Relaxed structures: ZnS

In ZnS, a fraction x of the Zn atoms was replaced by Hg. Every composition used one cell of 8 atoms with 4 of these sites, and the atoms and the lattice relaxed.

ZnS (F-43m), relaxed in PBEsol (Quantum ESPRESSO):
{"group": "F-43m", "cell": {"a": 5.353}, "sites": [["S", "4c", 0.25, 0.25, 0.25], ["Zn", "4a", 0, 0, 0]]}

Zn3HgS4 (P-43m), relaxed in PBEsol (Quantum ESPRESSO):
{"group": "P-43m", "cell": {"a": 5.481}, "sites": [["Hg", "1a", 0, 0, 0], ["S", "4e", 0.2642, 0.2642, 0.2642], ["Zn", "3c", 0, 0.5, 0.5]]}

ZnHgS2 (P-4m2), relaxed in PBE (VASP):
{"group": "P-4m2", "cell": {"a": 4.014, "c": 5.798}, "sites": [["Hg", "1a", 0, 0, 0], ["S", "2g", 0, 0.5, 0.7204], ["Zn", "1c", 0.5, 0.5, 0.5]]}

ZnHg3S4 (P-43m), relaxed in PBEsol (Quantum ESPRESSO):
{"group": "P-43m", "cell": {"a": 5.746}, "sites": [["Hg", "3d", 0, 0, 0.5], ["S", "4e", 0.2652, 0.2652, 0.7348], ["Zn", "1b", 0.5, 0.5, 0.5]]}
